Relaxed structures: TiSiC2

The Si and Ti atoms of TiSiC2 were arranged in different patterns on the sites that they share. All patterns used one cell of 16 atoms with 8 of these sites, and the atoms and the lattice relaxed.

TiSiC2 (P3m1), P3m1 order with 38% unlike pairs, relaxed in PBEsol (GPAW):
{"group": "P3m1", "cell": {"a": 3.184, "c": 21.179}, "sites": [["C", "1a", 0, 0, 0.1153], ["C", "1a", 0, 0, 0.6308], ["C", "1b", "1/3", "2/3", 0.2473], ["C", "1b", "1/3", "2/3", 0.4965], ["C", "1b", "1/3", "2/3", 0.7477], ["C", "1b", "1/3", "2/3", 0.9991], ["C", "1c", "2/3", "1/3", 0.3797], ["C", "1c", "2/3", "1/3", 0.8822], ["Si", "1a", 0, 0, 0.0273], ["Si", "1b", "1/3", "2/3", 0.4062], ["Si", "1b", "1/3", "2/3", 0.6574], ["Si", "1b", "1/3", "2/3", 0.9084], ["Ti", "1a", 0, 0, 0.5331], ["Ti", "1b", "1/3", "2/3", 0.1508], ["Ti", "1c", "2/3", "1/3", 0.2817], ["Ti", "1c", "2/3", "1/3", 0.7845]]}
